Li2InFeO4 (F222)

The starting structure is that of LiFeO2 (I4_1/amd), with 1/2 of the Fe replaced by In in one ordered arrangement.

We optimised the atoms and lattice with plane-wave PBE in VASP, keeping the symmetry.

Computing times, on virtual CPUs of a shared server
Method | k-points | One run
PBE (VASP) | 5×5×4 | 2.9 min on 8 CPUs
One run is the wall time to compute the 16-atom cell from scratch, at fixed geometry with those k-points, plus any analysis of its bands, orbitals and charges, which differs between methods.

To within 0.02 Å, the relaxed crystal has the higher symmetry I-4m2. In a test of crystals so near a higher symmetry, about one in twenty had stopped over 1 meV per atom short of its minimum. Bulk Li2InFeO4 was computed with one antiparallel order, which can lower its symmetry. At its relaxed geometry under PBE, the parallel order ends about 265 meV per magnetic atom higher, and no other order was tried.

The crystal is orthorhombic (F222). Its 16-atom cell in POSCAR format:
Li2InFeO4
1.0
-2.1173 2.1173 4.618
-2.1173 2.1173 -4.618
-4.2362 -4.2362 0
Li O Fe In
4 8 2 2
Direct
0.5 0.5 0
0 0.5 0.75
0 0 0.5
0.5 0 0.25
0.7815 0.2185 0
0.2604 0.2396 0.75
0.7396 0.7604 0.75
0.2185 0.7815 0
0.2815 0.7185 0.5
0.7604 0.7396 0.25
0.2396 0.2604 0.25
0.7185 0.2815 0.5
0 0 0
0.5 0.5 0.5
0.5 0 0.75
0 0.5 0.25

In has 6 O at 2.14 to 2.21 Å; Fe has 6 O at 2.02 to 2.12 Å.

Property | PBE
Band gap (eV) | 0.80
Formation energy (eV/atom) | −1.619
Volume per atom (Å³) | 10.36

In PBE the gap is nearly direct; the valence edge is mainly O p and Fe d; the conduction edge is mainly Fe d. In Quantum ESPRESSO, PBE gives a band gap of 0.93 eV. Local-orbital PBE in the program CP2K disagrees on the band gap, giving 1.06 eV.